Crystal record: Sc2Ni6Si (P-3m1)

The starting structure is a calculated one from the Alexandria database (agm003506226).

Structure relaxed by r2SCAN in our DFT code. Also run on that structure: the hybrid HSE06 (our DFT code). Relaxed separately: PBEsol (our DFT code) and the machine-learned potential PET-OMat-S.

Computing times, on virtual CPUs of a shared Intel Xeon server
Method | k-points | One run
r2SCAN (our DFT code) | 7×7×6 | 98 s on 1 CPU
r2SCAN (VASP) | 7×7×6 | not given
PBEsol (our DFT code) | 7×7×6 | 38 s on 1 CPU
r2SCAN (our DFT code, second run) | 7×7×6 | 74 s on 1 CPU
HSE06 (our DFT code) | 7×7×6 | 2.2 min on 6 CPUs
PET-OMat-S | n/a | under 1 s on 1 CPU
PBEsol+DMFT (w2dynamics) | 8×8×6 | not given
One run is the wall time to compute the 9-atom cell from scratch, at fixed geometry with those k-points, plus any analysis of its bands, orbitals and charges, which differs between methods. DMFT's k-points and times are for primitive cells, which can have fewer atoms, and one run covers its bands and all the iterations of its loop.

The properties listed below are for a state with no moment on Ni. HSE06 tends to make a metal's bands too wide and its moments too large, so a GGA is often nearer to measurement. The density of states is a broadened average over interpolated bands, and can be 20% or more from the value at the Fermi level itself.

The crystal is trigonal (P-3m1). Its primitive cell in extended XYZ format, in Å:
9
Lattice="5.0027 0 0 -2.5014 4.3325 0 0 0 5.3156" pbc="T T T"
Si 0 0 0
Sc 0 2.888 0.84
Sc 2.501 1.444 4.475
Ni -1.205 3.584 3.609
Ni 3.706 0.749 1.707
Ni 0 1.497 3.609
Ni 2.501 2.835 1.707
Ni 1.205 3.584 3.609
Ni 1.296 0.749 1.707

Formation energy (eV/atom): r2SCAN gives −0.520, PBEsol gives −0.563, PET-OMat-S gives −0.539
Volume per atom (Å³): r2SCAN gives 12.80, PBEsol gives 12.65, PET-OMat-S gives 13.08
Bulk modulus (GPa): PBEsol gives 171, PET-OMat-S gives 156
Density of states at E_F (states/eV per atom): r2SCAN gives 0.53, HSE06 gives 0.34, PBEsol gives 0.55
Shear modulus (GPa): PBEsol gives 42, PET-OMat-S gives 42
Debye temperature from elasticity (K): PBEsol gives 358, PET-OMat-S gives 357
Highest phonon at Γ (cm⁻¹): PBEsol gives 465, PET-OMat-S gives 456

It has no band gap in r2SCAN, and the states at the Fermi level are mainly Ni d. It has none in HSE06 either. Dynamical mean-field theory (PBEsol+DMFT in w2dynamics; U = 8.5 eV and J = 0.93 eV on Ni d) describes the paramagnet at 600 K. Such results depend on U and J. The paramagnet is a Fermi liquid. It has a mass enhancement of 1.3 and no large unscreened d moment.

At 0 K, PBEsol finds no imaginary vibration at the zone centre.